Computed properties of TaNbGe (P3m1)

TaNbGe was derived from TaNbC (P3m1; itself made from Ta2C by substitution) by replacing C by Ge.

PBE: plane-wave DFT (VASP), gave the structure
PET-OMAD-S: machine-learned potential, relaxed for itself

Computing times, on virtual CPUs of a shared server
Method | k-points | One run
PBE (VASP) | 12×12×7 | 52 s on 1 CPU
SCAN (VASP) | 12×12×7 | 3 min on 1 CPU
PET-OMAD-S | n/a | 1.1 s on 1 CPU
One run is the wall time to compute the 3-atom cell from scratch, at fixed geometry with those k-points, plus any analysis of its bands, orbitals and charges, which differs between methods.

The plasma energy is the unscreened one, from the bands' slopes on the Fermi surface, which was sampled on a fine grid of its own, and not on the k-mesh. It is not the plasmon's energy, which is shifted by transitions between bands. Among metals that have been measured, Drude fits to optical data mostly come within 10% of such values for simple and noble metals. They are up to about 40% lower for transition metals and their compounds, and lower still for strongly correlated ones. The mean over directions is a root mean square. Spin-orbit coupling can matter with Ta: in tests on metals with 5d elements, it lowered the plasma energy by 5% typically and 17% at most. The product ρλ of resistivity and mean free path follows from the Fermi surface alone, which was sampled on a fine grid of its own, and not on the k-mesh. It assumes one mean free path λ for all electrons, and gives neither ρ nor λ by itself. The smaller it is, the less resistivity a thin film's or wire's surfaces add. As a guide to real films it is rough: among metals that have been measured, fits to resistivity against thickness match it for some, and are larger for most, at times tenfold. The mean over directions is a harmonic one. Spin-orbit coupling can matter with Ta: in tests on W and Pt, it raised ρλ by 10 to 25%.

data_TaNbGe
_symmetry_space_group_name_H-M 'P3m1'
_symmetry_Int_Tables_number 156
_cell_length_a 3.343
_cell_length_b 3.343
_cell_length_c 5.693
_cell_angle_alpha 90
_cell_angle_beta 90
_cell_angle_gamma 120
loop_
_atom_site_label
_atom_site_fract_x
_atom_site_fract_y
_atom_site_fract_z
Ge1 0 0 0.9989
Nb1 0.6667 0.3333 0.6809
Ta1 0.3333 0.6667 0.3202

Method | Formation energy (eV/atom) | Volume per atom (Å³) | Drude plasma energy (mean over directions), in eV | Resistivity times mean free path, ρλ (mean over directions), in 10⁻¹⁶ Ω m²
PBE | 0.039 | 18.37 | 4.44 | 15.1
PET-OMAD-S | 0.047 | 17.77 | n/a | n/a

It has no band gap in PBE, and the states at the Fermi level are mainly Nb d and Ta d.

At 0 K, PBE finds no imaginary vibration at the zone centre, though PET-OMAD-S finds almost no stiffness against one strain. In PBE it is unstable against its elements.